Relaxed structures: InTeI

A uniaxial stress strained a sheet of InTeI along a shortest lattice vector. Positive strain is tensile. The atoms and the rest of the lattice relaxed, so that the only stress is the imposed one.

A sheet of InTeI, relaxed in PBE (VASP):
12
Lattice="0 -8.5549 0 7.8468 0 0 0 0 17.7885" pbc="T T F"
I 0.848 -8.096 6.355
I 3.076 -3.818 6.355
Te 5.051 -7.279 7.561
Te 6.719 -3.002 7.561
In 2.372 -7.497 8.568
In 1.551 -3.22 8.568
In 6.296 -5.335 9.221
In 5.475 -1.058 9.221
Te 1.128 -5.553 10.228
Te 2.796 -1.276 10.228
I 4.771 -4.737 11.434
I 6.999 -0.459 11.434

A sheet of InTeI, relaxed in RPBE (SIESTA):
12
Lattice="0 -8.7083 0 7.9968 0 0 0 0 17.7885" pbc="T T F"
I 0.949 -8.215 6.235
I 3.049 -3.861 6.235
Te 5.189 -7.418 7.581
Te 6.806 -3.064 7.581
In 2.433 -7.628 8.512
In 1.565 -3.273 8.512
In 6.431 -5.435 9.276
In 5.564 -1.081 9.276
Te 1.19 -5.644 10.208
Te 2.808 -1.29 10.208
I 4.947 -4.848 11.553
I 7.048 -0.494 11.553

A sheet of InTeI, +0.75% uniaxial strain along a shortest lattice vector, relaxed in PBE (VASP):
12
Lattice="0 -8.5377 0 7.9053 0 0 0 0 17.7885" pbc="T T F"
I 0.854 -8.069 6.368
I 3.098 -3.8 6.368
Te 5.081 -7.265 7.561
Te 6.777 -2.996 7.561
In 2.398 -7.476 8.57
In 1.555 -3.208 8.57
In 6.351 -5.33 9.218
In 5.507 -1.061 9.218
Te 1.129 -5.542 10.227
Te 2.824 -1.273 10.227
I 4.807 -4.738 11.42
I 7.051 -0.469 11.42

A sheet of InTeI, +0.75% uniaxial strain along a shortest lattice vector, relaxed in RPBE (SIESTA):
12
Lattice="0 -8.6928 0 8.0565 0 0 0 0 17.7885" pbc="T T F"
I 0.961 -8.187 6.247
I 3.067 -3.84 6.247
Te 5.222 -7.407 7.581
Te 6.863 -3.06 7.581
In 2.461 -7.606 8.515
In 1.567 -3.259 8.515
In 6.489 -5.434 9.273
In 5.595 -1.087 9.273
Te 1.193 -5.632 10.207
Te 2.835 -1.286 10.207
I 4.989 -4.853 11.542
I 7.095 -0.506 11.542

A sheet of InTeI, +1.5% uniaxial strain along a shortest lattice vector, relaxed in PBE (VASP):
12
Lattice="0 -8.5208 0 7.9641 0 0 0 0 17.7885" pbc="T T F"
I 0.864 -8.044 6.38
I 3.118 -3.783 6.38
Te 5.113 -7.25 7.562
Te 6.833 -2.99 7.562
In 2.425 -7.456 8.571
In 1.557 -3.195 8.571
In 6.407 -5.325 9.217
In 5.539 -1.065 9.217
Te 1.131 -5.531 10.226
Te 2.851 -1.271 10.226
I 4.846 -4.737 11.409
I 7.1 -0.477 11.409

A sheet of InTeI, +1.5% uniaxial strain along a shortest lattice vector, relaxed in RPBE (SIESTA):
12
Lattice="0 -8.6761 0 8.1165 0 0 0 0 17.7885" pbc="T T F"
I 0.973 -8.164 6.26
I 3.085 -3.826 6.26
Te 5.25 -7.392 7.58
Te 6.924 -3.054 7.58
In 2.487 -7.585 8.52
In 1.571 -3.247 8.52
In 6.545 -5.429 9.268
In 5.63 -1.091 9.268
Te 1.192 -5.622 10.209
Te 2.866 -1.284 10.209
I 5.031 -4.85 11.529
I 7.143 -0.512 11.529

A sheet of InTeI, +3% uniaxial strain along a shortest lattice vector, relaxed in PBE (VASP):
12
Lattice="0 -8.4869 0 8.0818 0 0 0 0 17.7885" pbc="T T F"
I 0.892 -7.999 6.398
I 3.149 -3.756 6.398
Te 5.176 -7.219 7.566
Te 6.946 -2.976 7.566
In 2.478 -7.416 8.573
In 1.563 -3.173 8.573
In 6.518 -5.314 9.215
In 5.604 -1.071 9.215
Te 1.135 -5.511 10.222
Te 2.906 -1.268 10.222
I 4.933 -4.731 11.391
I 7.19 -0.487 11.391

A sheet of InTeI, +3% uniaxial strain along a shortest lattice vector, relaxed in RPBE (SIESTA):
12
Lattice="0 -8.6415 0 8.2364 0 0 0 0 17.7885" pbc="T T F"
I 1.011 -8.124 6.272
I 3.108 -3.804 6.272
Te 5.315 -7.36 7.584
Te 7.039 -3.04 7.584
In 2.541 -7.544 8.522
In 1.577 -3.223 8.522
In 6.659 -5.419 9.267
In 5.696 -1.098 9.267
Te 1.197 -5.602 10.204
Te 2.921 -1.281 10.204
I 5.129 -4.838 11.516
I 7.226 -0.517 11.516

A sheet of InTeI, +3% uniaxial strain along a shortest lattice vector, other dimensions held, relaxed in PBE (VASP):
12
Lattice="0 -8.5553 0 8.0818 0 0 0 0 17.7885" pbc="T T F"
I 0.893 -8.073 6.401
I 3.148 -3.796 6.401
Te 5.18 -7.278 7.577
Te 6.943 -3 7.577
In 2.476 -7.48 8.575
In 1.565 -3.202 8.575
In 6.517 -5.353 9.213
In 5.606 -1.075 9.213
Te 1.139 -5.555 10.212
Te 2.902 -1.278 10.212
I 4.934 -4.759 11.388
I 7.189 -0.482 11.388

A sheet of InTeI, +3% uniaxial strain along a shortest lattice vector, other dimensions held, relaxed in RPBE (SIESTA):
12
Lattice="0 -8.7092 0 8.2364 0 0 0 0 17.7885" pbc="T T F"
I 1.014 -8.191 6.271
I 3.105 -3.836 6.271
Te 5.321 -7.419 7.596
Te 7.033 -3.064 7.596
In 2.541 -7.607 8.521
In 1.578 -3.253 8.521
In 6.659 -5.456 9.268
In 5.696 -1.102 9.268
Te 1.203 -5.645 10.193
Te 2.915 -1.29 10.193
I 5.132 -4.873 11.518
I 7.223 -0.519 11.518
